Relaxed structures: Al4Sb3P

One point defect at a time was put into Al4Sb3P: Al vacancy; Al interstitial; Sb interstitial. The perfect cell has 32 atoms. Its lattice was held, and the atoms relaxed.

A neutral Al vacancy in Al4Sb3P (P-43m), 32-atom cell, relaxed in PBEsol (VASP):
{"group": "R3m", "cell": {"a": 16.938, "c": 10.373}, "sites": [["Al", "9b", 0.0756, 0.1513, 0.6723], ["Al", "9b", 0.167, 0.334, 0.3191], ["Al", "9b", 0.1775, 0.0888, 0.3312], ["Al", "18c", 0.0092, 0.248, 0.0092], ["P", "3a", 0, 0, 0.7564], ["P", "9b", 0.0005, 0.5002, 0.7498], ["Sb", "9b", 0.0831, 0.1661, 0.4148], ["Sb", "9b", 0.1405, 0.0703, 0.0778], ["Sb", "18c", 0.0032, 0.2515, 0.7514]]}

A neutral Al interstitial in Al4Sb3P (P-43m), 32-atom cell, relaxed in PBEsol (VASP):
{"group": "I-43m", "cell": {"a": 11.977}, "sites": [["Al", "2a", 0, 0, 0], ["Al", "8c", 0.142, 0.142, 0.142], ["Al", "24g", 0.1313, 0.1313, 0.6332], ["P", "8c", 0.2431, 0.2431, 0.7569], ["Sb", "12d", 0, 0.25, 0.5], ["Sb", "12e", 0, 0, 0.2467]]}

A neutral Sb interstitial in Al4Sb3P (P-43m), 32-atom cell, spin-polarized, relaxed in PBEsol (VASP):
33
Lattice="-3.4576 4.8897 8.4692 10.3727 0 0 -3.4576 4.8897 -8.4692" pbc="T T T"
Al 0.022 3.835 -6.344
Sb 0.81 2.464 -4.218
Sb 4.316 4.944 -4.218
Al 3.425 2.486 -4.12
Al 6.954 4.781 -4.113
Sb -2.595 7.25 -4.146
Sb 0.832 6.152 -2.471
P -2.571 3.688 -2.163
Al 6.941 1.456 -2.144
Al -0.163 3.7 -2.091
Al 3.476 6.272 -2.091
Sb 4.303 1.244 -1.992
Al -0.266 7.705 -0.6
Al -3.363 4.787 -0.182
Al 3.518 9.652 -0.182
Sb 7.806 0.174 -0.041
Sb 0.823 2.398 0.022
Sb 4.375 4.91 0.022
Sb -2.772 7.364 -0.041
Al 3.47 2.422 0.154
Sb 1.054 5.839 0.642
P 4.325 1.212 2.023
Al 6.745 1.254 2.126
Sb -2.588 3.695 2.101
Sb 4.288 8.557 2.101
Al 0.046 3.701 2.234
Al 3.406 6.076 2.234
P 1.138 5.719 3.173
Al 3.461 2.434 3.858
Sb 4.397 4.859 4.323
Al -3.373 4.813 4.356
P 7.747 3.65 6.306
Al -0.234 3.717 6.325
